Relaxed structures: MnB2

In MnB2, one Mn atom in 8 was replaced by Si, Ga or W. All runs used one cell of 24 atoms, in which the atoms and the lattice relaxed.

Si substituting for Mn in MnB2 (P6/mmm), 1 in 8, spin-polarized, not the ground state, relaxed in PBEsol:
{"group": "P6/mmm", "cell": {"a": 5.936, "c": 5.862}, "sites": [["B", "4h", "1/3", "2/3", 0.2465], ["B", "12o", 0.166, 0.3321, 0.246], ["Mn", "1b", 0, 0, 0.5], ["Mn", "3f", 0, 0.5, 0], ["Mn", "3g", 0, 0.5, 0.5], ["Si", "1a", 0, 0, 0]]}

Si substituting for Mn in MnB2 (P6/mmm), 1 in 8, spin-polarized, not the ground state, relaxed in r2SCAN (doubtful):
{"group": "P6/mmm", "cell": {"a": 5.965, "c": 6.305}, "sites": [["B", "4h", "1/3", "2/3", 0.2476], ["B", "12o", 0.1658, 0.3316, 0.2472], ["Mn", "1b", 0, 0, 0.5], ["Mn", "3f", 0, 0.5, 0], ["Mn", "3g", 0, 0.5, 0.5], ["Si", "1a", 0, 0, 0]]}

Ga substituting for Mn in MnB2 (P6/mmm), 1 in 8, spin-polarized, not the ground state, relaxed in PBEsol:
{"group": "P6/mmm", "cell": {"a": 5.946, "c": 5.915}, "sites": [["B", "4h", "1/3", "2/3", 0.2484], ["B", "12o", 0.1676, 0.3351, 0.2529], ["Ga", "1a", 0, 0, 0], ["Mn", "1b", 0, 0, 0.5], ["Mn", "3f", 0, 0.5, 0], ["Mn", "3g", 0, 0.5, 0.5]]}

Ga substituting for Mn in MnB2 (P6/mmm), 1 in 8, spin-polarized, not the ground state, relaxed in r2SCAN (doubtful):
{"group": "P6/mmm", "cell": {"a": 5.982, "c": 6.441}, "sites": [["B", "4h", "1/3", "2/3", 0.2526], ["B", "12o", 0.1669, 0.3338, 0.2541], ["Ga", "1a", 0, 0, 0], ["Mn", "1b", 0, 0, 0.5], ["Mn", "3f", 0, 0.5, 0], ["Mn", "3g", 0, 0.5, 0.5]]}

W substituting for Mn in MnB2 (P6/mmm), 1 in 8, spin-polarized, not the ground state, relaxed in PBEsol:
{"group": "P6/mmm", "cell": {"a": 5.974, "c": 5.866}, "sites": [["B", "4h", "1/3", "2/3", 0.2538], ["B", "12o", 0.1685, 0.3371, 0.2567], ["Mn", "1b", 0, 0, 0.5], ["Mn", "3f", 0, 0.5, 0], ["Mn", "3g", 0, 0.5, 0.5], ["W", "1a", 0, 0, 0]]}

W substituting for Mn in MnB2 (P6/mmm), 1 in 8, spin-polarized, not the ground state, relaxed in r2SCAN (doubtful):
{"group": "P6/mmm", "cell": {"a": 6.0, "c": 6.349}, "sites": [["B", "4h", "1/3", "2/3", 0.251], ["B", "12o", 0.1682, 0.3363, 0.2532], ["Mn", "1b", 0, 0, 0.5], ["Mn", "3f", 0, 0.5, 0], ["Mn", "3g", 0, 0.5, 0.5], ["W", "1a", 0, 0, 0]]}
